Trigonal Au5Ga from first principles

The starting structure is that of Au5Sn (R32), with Sn replaced by Ga.

Structure relaxed by PBEsol in the program VASP. Relaxed separately: the machine-learned potential MACE-MPA-0.

Computing times, on virtual CPUs of a shared server
Method | k-points | One run
PBEsol (VASP) | 8×8×8 | 1.9 min on 1 CPU
MACE-MPA-0 | n/a | under 1 s on 1 CPU
One run is the wall time to compute the 6-atom cell from scratch, at fixed geometry with those k-points, plus any analysis of its bands, orbitals and charges, which differs between methods.

The density of states is a broadened average over interpolated bands, and can be 20% or more from the value at the Fermi level itself. The k-mesh alone can make changes of about 3% in the density of states, so its trend here is hardly resolved.

Formation energy (eV/atom): PBEsol gives −0.069, MACE-MPA-0 gives −0.053
Volume per atom (Å³): PBEsol gives 16.83, MACE-MPA-0 gives 17.91
Density of states at E_F (states/eV per atom): PBEsol gives 0.33

It has no band gap in PBEsol.

At 0 K, MACE-MPA-0 finds almost no stiffness against one strain.

The crystal is trigonal (R32). Its primitive cell in extended XYZ format, in Å:
6
Lattice="4.0629 -2.7227 2.4973 0.7027 -5.4464 0 4.0629 -2.7227 -2.4973" pbc="T T T"
Ga 0 0 0
Au 5.893 -7.27 0
Au 5.54 -4.533 -0.837
Au 4.414 -5.446 1.674
Au 3.288 -6.359 -0.837
Au 2.936 -3.622 0